Relaxed structures: RbNbO3

In RbNbO3, every Rb atom was replaced by Na or K. Each began in the structure of RbNbO3, and the atoms and the lattice relaxed within its symmetry.

RbNbO3 (Pm-3m), unstable to distortion according to a learned potential, relaxed in PBE (VASP):
{"group": "Pm-3m", "cell": {"a": 4.069}, "sites": [["Nb", "1a", 0, 0, 0], ["O", "3d", 0, 0, 0.5], ["Rb", "1b", 0.5, 0.5, 0.5]]}

RbNbO3 (Pm-3m), unstable to distortion according to a learned potential, relaxed in WC (GPAW):
{"group": "Pm-3m", "cell": {"a": 4.022}, "sites": [["Nb", "1a", 0, 0, 0], ["O", "3d", 0, 0, 0.5], ["Rb", "1b", 0.5, 0.5, 0.5]]}

RbNbO3 (Pm-3m), unstable to distortion according to a learned potential, relaxed in vdW-DF-C09 (SIESTA):
{"group": "Pm-3m", "cell": {"a": 4.031}, "sites": [["Nb", "1a", 0, 0, 0], ["O", "3d", 0, 0, 0.5], ["Rb", "1b", 0.5, 0.5, 0.5]]}

NaNbO3 (Pm-3m), unstable to distortion according to a learned potential, relaxed in PBE (VASP):
{"group": "Pm-3m", "cell": {"a": 3.974}, "sites": [["Na", "1b", 0.5, 0.5, 0.5], ["Nb", "1a", 0, 0, 0], ["O", "3d", 0, 0, 0.5]]}

NaNbO3 (Pm-3m), unstable to distortion according to a learned potential, relaxed in WC (GPAW):
{"group": "Pm-3m", "cell": {"a": 3.937}, "sites": [["Na", "1b", 0.5, 0.5, 0.5], ["Nb", "1a", 0, 0, 0], ["O", "3d", 0, 0, 0.5]]}

NaNbO3 (Pm-3m), unstable to distortion according to a learned potential, relaxed in vdW-DF-C09 (SIESTA):
{"group": "Pm-3m", "cell": {"a": 3.952}, "sites": [["Na", "1b", 0.5, 0.5, 0.5], ["Nb", "1a", 0, 0, 0], ["O", "3d", 0, 0, 0.5]]}

KNbO3 (Pm-3m), unstable to distortion according to a learned potential, relaxed in PBE (VASP):
{"group": "Pm-3m", "cell": {"a": 4.026}, "sites": [["K", "1b", 0.5, 0.5, 0.5], ["Nb", "1a", 0, 0, 0], ["O", "3d", 0, 0, 0.5]]}

KNbO3 (Pm-3m), unstable to distortion according to a learned potential, relaxed in WC (GPAW):
{"group": "Pm-3m", "cell": {"a": 3.98}, "sites": [["K", "1b", 0.5, 0.5, 0.5], ["Nb", "1a", 0, 0, 0], ["O", "3d", 0, 0, 0.5]]}

KNbO3 (Pm-3m), held on the lattice of RbNbO3, relaxed in PBE (VASP):
{"group": "Pm-3m", "cell": {"a": 4.069}, "sites": [["K", "1b", 0.5, 0.5, 0.5], ["Nb", "1a", 0, 0, 0], ["O", "3d", 0, 0, 0.5]]}

KNbO3 (Pm-3m), held on the lattice of RbNbO3, relaxed in WC (GPAW):
{"group": "Pm-3m", "cell": {"a": 4.022}, "sites": [["K", "1b", 0.5, 0.5, 0.5], ["Nb", "1a", 0, 0, 0], ["O", "3d", 0, 0, 0.5]]}

KNbO3 (Pm-3m), held on the lattice of RbNbO3, relaxed in vdW-DF-C09 (SIESTA):
{"group": "Pm-3m", "cell": {"a": 4.031}, "sites": [["K", "1b", 0.5, 0.5, 0.5], ["Nb", "1a", 0, 0, 0], ["O", "3d", 0, 0, 0.5]]}
